Orthorhombic VTaNbC3 from first principles

The starting structure is that of TaC (Fm-3m), with 1/3 of the Ta replaced by V and 1/3 of the Ta replaced by Nb in one ordered arrangement.

Method
VASP relaxed the cell in PBEsol, with PBE PAW potentials (C, V_sv, Nb_sv, Ta_pv), a 520 eV cutoff, Gaussian smearing of 0.1 eV. A copy was also relaxed with the machine-learned potential PET-OMat-S.

Computing times, on virtual CPUs of a shared server
Method | k-points | One run
PBEsol (VASP) | 13×13×13 | 4.4 min on 2 CPUs
PET-OMat-S | n/a | under 1 s on 1 CPU
One run is the wall time to compute the 6-atom cell from scratch, at fixed geometry with those k-points, plus any analysis of its bands, orbitals and charges, which differs between methods.

The density of states is a broadened average over interpolated bands, and can be 20% or more from the value at the Fermi level itself. The formation energy's elemental references include diamond-cubic C.

Structure
The crystal is orthorhombic (Imm2). Its primitive cell in JSON:
{"lattice_angstrom": [[-3.0793, 0.0, 0.0], [0.0, 4.3676, 0.0], [1.5397, -2.1838, -4.6091]], "species": ["C", "C", "C", "V", "Nb", "Ta"], "fractional": [[0.332, 0.832, 0.664], [0.9946, 0.4946, 0.9893], [0.6735, 0.1735, 0.3469], [0.3345, 0.3345, 0.6691], [0.9985, 0.9985, 0.9971], [0.6668, 0.6668, 0.3336]]}

Stability
At 0 K, PET-OMat-S finds it unstable, with imaginary vibration in a supercell of 48 atoms (down to 53i cm⁻¹).

Properties
Property | Method and value
Formation energy (eV/atom) | PBEsol gives −0.570, PET-OMat-S gives −0.507
Volume per atom (Å³) | PBEsol gives 10.33, PET-OMat-S gives 10.66
Bulk modulus (GPa) | PET-OMat-S gives 286
Density of states at E_F (states/eV per atom) | PBEsol gives 0.44

It has no band gap in PBEsol.